Relaxed structures: La8RuIrPt2

One point defect at a time was put into La8RuIrPt2: Pt vacancy; Ru interstitial. The perfect cell has 24 atoms. Its lattice was held, and the atoms relaxed.

A neutral Pt vacancy in La8RuIrPt2 (P2/m), 24-atom cell, relaxed in r2SCAN:
23
Lattice="-6.596 0 -6.9071 6.9291 0 -6.9475 -6.7626 -8.6496 0.0202" pbc="T T T"
La -0.802 -2.166 -12.356
La -4.198 -4.386 -12.06
Pt -3.131 -2.251 -10.381
La -2.048 -8.589 -8.698
La -2.065 -4.386 -8.702
La -2.116 -0.012 -8.71
La -5.503 -6.521 -8.41
La -5.461 -2.166 -8.406
La 1.3 -2.098 -8.426
Ru -6.596 -8.607 -6.907
Ir -6.596 -4.35 -6.907
Ir 0.167 -4.317 -6.927
Ru -6.596 -0.007 -6.907
La -7.689 -6.521 -5.404
La -0.981 -6.524 -5.431
La -0.967 -2.098 -5.429
La -11.144 -8.589 -5.117
La -4.289 -4.306 -5.121
La 2.449 -0.012 -5.145
Pt -3.298 -6.487 -3.454
Pt -3.298 -2.073 -3.454
La -2.307 -4.306 -1.786
La -5.615 -6.524 -1.476

A neutral Pt vacancy in La8RuIrPt2 (P2/m), 24-atom cell, relaxed in PBEsol:
23
Lattice="-6.5678 0 -6.7783 6.8651 0 -6.785 -6.7164 -8.4886 0.0034" pbc="T T T"
La -0.828 -2.111 -12.054
La -4.189 -4.317 -11.841
Pt -3.135 -2.202 -10.171
La -2.063 -8.416 -8.487
La -2.081 -4.317 -8.501
La -2.11 -0.015 -8.482
La -5.484 -6.403 -8.32
La -5.443 -2.111 -8.287
La 1.273 -2.07 -8.291
Ru 0.149 -8.486 -6.782
Ru -6.568 -8.449 -6.778
Ir -6.568 -4.275 -6.778
Ir 0.149 -4.245 -6.782
La -0.979 -6.402 -5.263
La -0.975 -2.07 -5.272
La -7.652 -6.403 -5.237
La -11.073 -8.416 -5.07
La -4.288 -4.224 -5.064
La 2.407 -0.015 -5.082
Pt -3.284 -6.371 -3.389
Pt -3.284 -2.034 -3.389
La -2.279 -4.224 -1.714
La -5.589 -6.402 -1.515

A neutral Ru interstitial in La8RuIrPt2 (P2/m), 24-atom cell, relaxed in r2SCAN:
{"group": "C2/m", "cell": {"a": 13.525, "b": 17.299, "c": 9.551, "beta": 133.51}, "sites": [["Ir", "4i", 0.2256, 0, 0.9714], ["La", "4i", 0.1949, 0, 0.2393], ["La", "4i", 0.2231, 0.5, 0.2872], ["La", "8j", 0.0397, 0.126, 0.746], ["La", "8j", 0.0809, 0.3755, 0.7878], ["La", "8j", 0.2016, 0.2565, 0.2498], ["Pt", "8j", 0.2282, 0.3719, 0.5054], ["Ru", "2c", 0, 0, 0.5], ["Ru", "4e", 0.25, 0.25, 0]]}

A neutral Ru interstitial in La8RuIrPt2 (P2/m), 24-atom cell, relaxed in PBEsol:
{"group": "C2/m", "cell": {"a": 13.433, "b": 16.977, "c": 9.438, "beta": 134.07}, "sites": [["Ir", "4i", 0.2228, 0, 0.9653], ["La", "4i", 0.1922, 0, 0.2337], ["La", "4i", 0.2203, 0.5, 0.2826], ["La", "8j", 0.036, 0.128, 0.741], ["La", "8j", 0.0783, 0.3767, 0.7842], ["La", "8j", 0.2, 0.2568, 0.2444], ["Pt", "8j", 0.2277, 0.3718, 0.5037], ["Ru", "2c", 0, 0, 0.5], ["Ru", "4e", 0.25, 0.25, 0]]}
